Ni6CoSi7 (P4/mmm)

Ni6CoSi7 was built from Ru6CoSi7 (P4/mmm; itself made from RuSi by substitution) by replacing Ru by Ni.

How was it computed?
Structure relaxed by PBEsol in a DFT program. Relaxed separately: the machine-learned potential MACE-MPA-0 and r2SCAN.

Computing times, on virtual CPUs of a shared AMD EPYC server
Method | k-points | One run
PBEsol | 11×11×2 | 38 s on 1 CPU
r2SCAN | 11×11×2 | 42 s on 1 CPU
MACE-MPA-0 | n/a | under 1 s on 1 CPU
One run is the wall time to compute the 14-atom cell from scratch, at fixed geometry with those k-points, plus any analysis of its bands, orbitals and charges, which differs between methods.

PBEsol: This metal's shear constants change too much with the k-mesh or smearing to give. The properties listed below are for a state with no moment on Co or Ni. The density of states is a broadened average over interpolated bands, and can be 20% or more from the value at the Fermi level itself.

What does the calculation predict?
Property | PBEsol | MACE-MPA-0 | r2SCAN
Formation energy (eV/atom) | −0.402 | −0.305 | −0.249
Volume per atom (Å³) | 10.91 | 11.04 | 10.86
Bulk modulus (GPa) | 196 | 178 | n/a
Density of states within 0.4 eV of E_F (states/eV per atom) | 0.39 | n/a | 0.35
Highest phonon at Γ (cm⁻¹) | 385 | 350 | 385

It has no band gap in PBEsol.

What is known of its stability?
At 0 K, PBEsol finds no imaginary vibration at the zone centre, though MACE-MPA-0 finds it unstable, with imaginary vibration in a supercell of 56 atoms (down to 81i cm⁻¹).

Where are the atoms?
data_Ni6CoSi7
_symmetry_space_group_name_H-M 'P4/mmm'
_symmetry_Int_Tables_number 123
_cell_length_a 2.765
_cell_length_b 2.765
_cell_length_c 19.974
_cell_angle_alpha 90
_cell_angle_beta 90
_cell_angle_gamma 90
loop_
_atom_site_label
_atom_site_fract_x
_atom_site_fract_y
_atom_site_fract_z
Si1 0.5 0.5 0.3553
Si2 0.5 0.5 0.2103
Si3 0.5 0.5 0.0676
Si4 0.5 0.5 0.5
Co1 0 0 0
Ni1 0 0 0.428
Ni2 0 0 0.2832
Ni3 0 0 0.1403